Relaxed structures: InGa4Al2P7

In InGa4Al2P7, every P atom was replaced by N or As. Each began in the structure of InGa4Al2P7, and the atoms and the lattice relaxed within its symmetry.

InGa4Al2P7 (R3m), relaxed in PBEsol (VASP):
{"group": "R3m", "cell": {"a": 3.894, "c": 66.935}, "sites": [["Al", "3a", 0, 0, 0.7165], ["Al", "3a", 0, 0, 0.8567], ["Ga", "3a", 0, 0, 0.1432], ["Ga", "3a", 0, 0, 0.2835], ["Ga", "3a", 0, 0, 0.4299], ["Ga", "3a", 0, 0, 0.5702], ["In", "3a", 0, 0, 0.9995], ["P", "3a", 0, 0, 0.1081], ["P", "3a", 0, 0, 0.2483], ["P", "3a", 0, 0, 0.3946], ["P", "3a", 0, 0, 0.5349], ["P", "3a", 0, 0, 0.6814], ["P", "3a", 0, 0, 0.8214], ["P", "3a", 0, 0, 0.9617]]}

InGa4Al2N7 (R3m), relaxed in r2SCAN (VASP):
{"group": "R3m", "cell": {"a": 3.203, "c": 55.316}, "sites": [["Al", "3a", 0, 0, 0.1437], ["Al", "3a", 0, 0, 0.2826], ["Ga", "3a", 0, 0, 0.4311], ["Ga", "3a", 0, 0, 0.57], ["Ga", "3a", 0, 0, 0.7174], ["Ga", "3a", 0, 0, 0.8564], ["In", "3a", 0, 0, 0.9998], ["N", "3a", 0, 0, 0.039], ["N", "3a", 0, 0, 0.1777], ["N", "3a", 0, 0, 0.3162], ["N", "3a", 0, 0, 0.4665], ["N", "3a", 0, 0, 0.6054], ["N", "3a", 0, 0, 0.7526], ["N", "3a", 0, 0, 0.8915]]}

InGa4Al2As7 (R3m), relaxed in PBEsol (VASP):
{"group": "R3m", "cell": {"a": 4.05, "c": 69.565}, "sites": [["Al", "3a", 0, 0, 0.7164], ["Al", "3a", 0, 0, 0.8568], ["As", "3a", 0, 0, 0.108], ["As", "3a", 0, 0, 0.2484], ["As", "3a", 0, 0, 0.3945], ["As", "3a", 0, 0, 0.5349], ["As", "3a", 0, 0, 0.6812], ["As", "3a", 0, 0, 0.8214], ["As", "3a", 0, 0, 0.9619], ["Ga", "3a", 0, 0, 0.1432], ["Ga", "3a", 0, 0, 0.2837], ["Ga", "3a", 0, 0, 0.4298], ["Ga", "3a", 0, 0, 0.5702], ["In", "3a", 0, 0, 0.9996]]}

InGa4Al2As7 (R3m), held on the lattice of InGa4Al2P7, relaxed in r2SCAN (VASP):
{"group": "R3m", "cell": {"a": 3.902, "c": 67.088}, "sites": [["Al", "3a", 0, 0, 0.7167], ["Al", "3a", 0, 0, 0.8568], ["As", "3a", 0, 0, 0.1081], ["As", "3a", 0, 0, 0.2482], ["As", "3a", 0, 0, 0.3946], ["As", "3a", 0, 0, 0.5348], ["As", "3a", 0, 0, 0.6816], ["As", "3a", 0, 0, 0.8215], ["As", "3a", 0, 0, 0.9616], ["Ga", "3a", 0, 0, 0.1433], ["Ga", "3a", 0, 0, 0.2835], ["Ga", "3a", 0, 0, 0.43], ["Ga", "3a", 0, 0, 0.5701], ["In", "3a", 0, 0, 0.9993]]}

InGa4Al2As7 (R3m), held on the lattice of InGa4Al2P7, relaxed in PBEsol (VASP):
{"group": "R3m", "cell": {"a": 3.894, "c": 66.936}, "sites": [["Al", "3a", 0, 0, 0.1432], ["Al", "3a", 0, 0, 0.2834], ["As", "3a", 0, 0, 0.0384], ["As", "3a", 0, 0, 0.1786], ["As", "3a", 0, 0, 0.3185], ["As", "3a", 0, 0, 0.4652], ["As", "3a", 0, 0, 0.6054], ["As", "3a", 0, 0, 0.7517], ["As", "3a", 0, 0, 0.8919], ["Ga", "3a", 0, 0, 0.4298], ["Ga", "3a", 0, 0, 0.57], ["Ga", "3a", 0, 0, 0.7164], ["Ga", "3a", 0, 0, 0.8567], ["In", "3a", 0, 0, 0.0008]]}
